Relaxed structures: YHf2N3

The outermost plane of Y on both faces of a (11-20) film of YHf2N3 was replaced by Sc, La or Er. The film has 36 atoms in its cell. They relaxed, at the in-plane lattice that an earlier step gave it.

A (11-20) film of YHf2N3, about 10 Å thick (on the ordered crystal's own axes), relaxed in PBEsol:
36
Lattice="8.033 0 0 0 5.6171 0 0 0 21.1079" pbc="T T F"
Y 0 2.809 6.29
N 1.519 0.86 6.592
N 6.514 4.757 6.592
Hf 5.322 0.937 6.654
N 4.016 2.809 6.667
Hf 2.711 4.68 6.654
Y 0 0 8.047
Hf 2.682 1.853 8.033
Hf 5.35 3.764 8.033
N 4.016 0 8.132
N 6.566 1.892 8.061
N 1.467 3.725 8.061
N 1.491 0.927 9.749
Hf 5.31 0.933 9.747
Y 0 2.809 9.702
N 4.016 2.809 9.746
Hf 2.723 4.684 9.747
N 6.542 4.69 9.749
Y 0 0 11.406
N 4.016 0 11.362
Hf 2.723 1.876 11.361
N 6.542 1.881 11.359
N 1.491 3.736 11.359
Hf 5.31 3.741 11.361
N 1.467 0.917 13.047
N 4.016 2.809 12.976
N 6.566 4.701 13.047
Hf 5.35 0.955 13.075
Y 0 2.809 13.061
Hf 2.682 4.662 13.075
N 4.016 0 14.441
Hf 2.711 1.871 14.454
N 6.514 1.948 14.516
N 1.519 3.669 14.516
Hf 5.322 3.746 14.454
Y 0 0 14.818

A (11-20) film of YHf2N3, about 10 Å thick (on the ordered crystal's own axes), relaxed in r2SCAN:
36
Lattice="8.033 0 0 0 5.6171 0 0 0 21.1079" pbc="T T F"
Y 0 2.809 6.102
N 1.515 0.871 6.573
Hf 5.346 0.939 6.573
Hf 2.687 4.678 6.573
N 6.518 4.746 6.573
N 4.016 2.809 6.657
Y 0 0 8.01
Hf 2.684 1.856 7.991
Hf 5.349 3.761 7.991
N 4.016 0 8.117
N 6.545 1.88 8.051
N 1.488 3.737 8.051
N 1.492 0.926 9.741
Hf 5.305 0.926 9.735
Y 0 2.809 9.688
N 4.016 2.809 9.734
Hf 2.728 4.691 9.735
N 6.541 4.691 9.741
Y 0 0 11.42
N 4.016 0 11.374
Hf 2.728 1.882 11.373
N 6.541 1.883 11.367
N 1.492 3.734 11.367
Hf 5.305 3.735 11.373
N 4.016 2.809 12.991
N 1.488 0.928 13.057
Hf 5.349 0.953 13.117
Y 0 2.809 13.098
Hf 2.684 4.664 13.117
N 6.545 4.689 13.057
N 4.016 0 14.45
Hf 2.687 1.869 14.535
N 6.518 1.937 14.535
N 1.515 3.68 14.535
Hf 5.346 3.748 14.535
Y 0 0 15.006

A (11-20) film of YHf2N3, about 10 Å thick (on the ordered crystal's own axes), with Sc for the outermost Y, relaxed in PBEsol:
36
Lattice="8.033 0 0 0 5.6171 0 0 0 21.5239" pbc="T T F"
N 1.497 0.894 6.798
Sc 0 2.809 6.837
N 6.536 4.723 6.798
Hf 5.299 0.893 6.864
N 4.016 2.809 6.864
Hf 2.734 4.724 6.864
Hf 2.67 1.877 8.237
N 6.589 1.897 8.245
N 1.444 3.72 8.245
Hf 5.363 3.74 8.237
Y 0 0 8.251
N 4.016 0 8.347
Hf 5.311 0.93 9.944
Y 0 2.809 9.945
Hf 2.722 4.687 9.944
N 1.501 0.932 9.965
N 4.016 2.809 9.954
N 6.532 4.685 9.965
Y 0 0 11.579
N 4.016 0 11.57
Hf 2.722 1.879 11.579
N 6.532 1.877 11.559
N 1.501 3.74 11.559
Hf 5.311 3.739 11.579
N 4.016 2.809 13.177
N 1.444 0.912 13.279
Hf 5.363 0.932 13.286
Y 0 2.809 13.273
Hf 2.67 4.685 13.286
N 6.589 4.705 13.279
Sc 0 0 14.687
N 4.016 0 14.66
Hf 2.734 1.916 14.66
N 6.536 1.915 14.726
N 1.497 3.702 14.726
Hf 5.299 3.702 14.66

A (11-20) film of YHf2N3, about 10 Å thick (on the ordered crystal's own axes), with Sc for the outermost Y, relaxed in r2SCAN:
36
Lattice="8.033 0 0 0 5.6171 0 0 0 21.5239" pbc="T T F"
N 1.49 0.914 6.776
Hf 5.289 0.866 6.773
Sc 0 2.809 6.772
N 4.016 2.809 6.848
N 6.543 4.703 6.776
Hf 2.744 4.751 6.773
Y 0 0 8.218
Hf 2.668 1.891 8.199
N 6.572 1.888 8.239
N 1.461 3.729 8.239
Hf 5.365 3.726 8.199
N 4.016 0 8.33
Hf 5.315 0.931 9.928
Y 0 2.809 9.934
N 4.016 2.809 9.947
Hf 2.718 4.687 9.928
N 1.507 0.93 9.957
N 6.526 4.687 9.957
Y 0 0 11.59
N 4.016 0 11.577
Hf 2.718 1.878 11.596
N 6.526 1.879 11.567
N 1.507 3.738 11.567
Hf 5.315 3.739 11.596
N 4.016 2.809 13.194
N 1.461 0.921 13.285
Hf 5.365 0.918 13.325
Y 0 2.809 13.306
Hf 2.668 4.699 13.325
N 6.572 4.696 13.285
N 4.016 0 14.676
N 6.543 1.895 14.748
N 1.49 3.722 14.748
Sc 0 0 14.752
Hf 2.744 1.942 14.751
Hf 5.289 3.675 14.751

A (11-20) film of YHf2N3, about 10 Å thick (on the ordered crystal's own axes), with La for the outermost Y, relaxed in PBEsol:
36
Lattice="8.033 0 0 0 5.6171 0 0 0 21.5239" pbc="T T F"
La 0 2.809 6.262
N 1.536 0.838 6.8
N 6.497 4.779 6.8
Hf 5.311 0.949 6.865
N 4.016 2.809 6.876
Hf 2.722 4.668 6.865
Hf 2.685 1.85 8.247
Hf 5.348 3.767 8.247
Y 0 0 8.256
N 4.016 0 8.349
N 6.545 1.883 8.28
N 1.488 3.734 8.28
Y 0 2.809 9.893
N 1.485 0.925 9.958
Hf 5.31 0.933 9.96
N 4.016 2.809 9.951
Hf 2.723 4.684 9.96
N 6.548 4.692 9.958
Y 0 0 11.631
N 4.016 0 11.572
Hf 2.723 1.876 11.564
N 6.548 1.884 11.566
N 1.485 3.734 11.566
Hf 5.31 3.742 11.564
N 1.488 0.925 13.244
N 4.016 2.809 13.174
N 6.545 4.692 13.244
Hf 5.348 0.958 13.277
Y 0 2.809 13.268
Hf 2.685 4.659 13.277
N 4.016 0 14.648
Hf 2.722 1.859 14.659
N 6.497 1.97 14.724
N 1.536 3.647 14.724
Hf 5.311 3.758 14.659
La 0 0 15.262

A (11-20) film of YHf2N3, about 10 Å thick (on the ordered crystal's own axes), with La for the outermost Y, relaxed in r2SCAN:
36
Lattice="8.033 0 0 0 5.6171 0 0 0 21.5239" pbc="T T F"
La 0 2.809 6.098
N 1.532 0.851 6.781
Hf 5.325 0.943 6.781
Hf 2.708 4.674 6.781
N 6.501 4.766 6.781
N 4.016 2.809 6.87
Y 0 0 8.219
Hf 2.683 1.857 8.207
Hf 5.35 3.76 8.207
N 4.016 0 8.337
N 6.525 1.873 8.264
N 1.508 3.745 8.264
Hf 5.307 0.925 9.946
Y 0 2.809 9.884
N 4.016 2.809 9.942
Hf 2.726 4.692 9.946
N 1.487 0.924 9.951
N 6.546 4.693 9.951
Y 0 0 11.639
N 4.016 0 11.582
Hf 2.726 1.883 11.577
N 6.546 1.884 11.573
N 1.487 3.733 11.573
Hf 5.307 3.734 11.577
N 4.016 2.809 13.186
N 1.508 0.936 13.26
Hf 5.35 0.951 13.317
Y 0 2.809 13.305
Hf 2.683 4.666 13.317
N 6.525 4.681 13.26
N 4.016 0 14.654
Hf 2.708 1.866 14.743
N 6.501 1.958 14.742
N 1.532 3.659 14.742
Hf 5.325 3.751 14.743
La 0 0 15.426

A (11-20) film of YHf2N3, about 10 Å thick (on the ordered crystal's own axes), with Er for the outermost Y, spin-polarized, relaxed in PBEsol:
36
Lattice="8.033 0 0 0 5.6171 0 0 0 21.5239" pbc="T T F"
Er 0 2.809 6.473
N 1.544 0.829 6.81
N 6.489 4.788 6.81
Hf 5.312 0.933 6.87
N 4.016 2.809 6.886
Hf 2.721 4.684 6.87
Y 0 0 8.249
Hf 2.678 1.854 8.246
Hf 5.355 3.763 8.246
N 4.016 0 8.345
N 6.562 1.893 8.256
N 1.471 3.724 8.256
Y 0 2.809 9.914
N 4.016 2.809 9.949
N 1.485 0.927 9.959
Hf 5.308 0.931 9.965
Hf 2.725 4.686 9.965
N 6.548 4.691 9.959
Y 0 0 11.61
N 4.016 0 11.575
Hf 2.725 1.878 11.559
N 6.548 1.882 11.565
N 1.485 3.735 11.565
Hf 5.308 3.739 11.559
N 4.016 2.809 13.179
N 1.471 0.915 13.268
Hf 5.355 0.954 13.278
Y 0 2.809 13.275
Hf 2.678 4.663 13.278
N 6.562 4.702 13.268
N 4.016 0 14.637
Hf 2.721 1.875 14.654
N 6.489 1.98 14.714
N 1.544 3.637 14.714
Hf 5.312 3.742 14.654
Er 0 0 15.05
